Ca3Ni2Ga4 (C2/m)

The starting structure is a calculated one from the Alexandria database (agm005647737).

Method
We optimised the atoms and lattice with plane-wave r2SCAN in our DFT code, keeping the symmetry. We then ran the hybrid HSE06 (our DFT code) on the result. For comparison we relaxed it with PBEsol (our DFT code).

Computing times, on virtual CPUs of a shared AMD EPYC server
Method | k-points | One run
r2SCAN (our DFT code) | 8×8×4 | 1.7 min on 1 CPU
r2SCAN (VASP) | 8×8×4 | not given
PBEsol (our DFT code) | 8×8×4 | 66 s on 1 CPU
mBEEF (VASP) | 8×8×4 | not given
r2SCAN (our DFT code, second run) | 8×8×4 | 59 s on 1 CPU
HSE06 (our DFT code) | 8×8×4 | 54 s on 8 CPUs
One run is the wall time to compute the 9-atom cell from scratch, at fixed geometry with those k-points, plus any analysis of its bands, orbitals and charges, which differs between methods.

The properties listed below are for a state with no moment on Ni. HSE06 tends to make a metal's bands too wide and its moments too large, so a GGA is often nearer to measurement. The density of states is a broadened average over interpolated bands, and can be 20% or more from the value at the Fermi level itself.

Properties
Property | Method and value
Formation energy (eV/atom) | r2SCAN gives −0.481, PBEsol gives −0.462
Volume per atom (Å³) | r2SCAN gives 20.28, PBEsol gives 19.70
Bulk modulus (GPa) | PBEsol gives 58
Density of states at E_F (states/eV per atom) | r2SCAN gives 0.51, HSE06 gives 0.41, PBEsol gives 0.56
Shear modulus (GPa) | PBEsol gives 24
Debye temperature from elasticity (K) | PBEsol gives 273

It has no band gap in r2SCAN, and the states at the Fermi level are mainly Ga p and Ni d. It has none in HSE06 either.

Stability
At 0 K, PBEsol finds no imaginary vibration at the zone centre.

Structure
The crystal is monoclinic (C2/m). Its primitive cell in JSON:
{"lattice_angstrom": [[5.3705, -2.1399, -0.0561], [5.3705, 2.1399, -0.0561], [-1.8173, 0.0, 7.9608]], "species": ["Ca", "Ca", "Ca", "Ni", "Ni", "Ga", "Ga", "Ga", "Ga"], "fractional": [[0.0, 0.0, 0.0], [0.3889, 0.3889, 0.3075], [0.6111, 0.6111, 0.6925], [0.305, 0.305, 0.6348], [0.695, 0.695, 0.3652], [0.1165, 0.1165, 0.4108], [0.8835, 0.8835, 0.5892], [0.2754, 0.2754, 0.9178], [0.7246, 0.7246, 0.0822]]}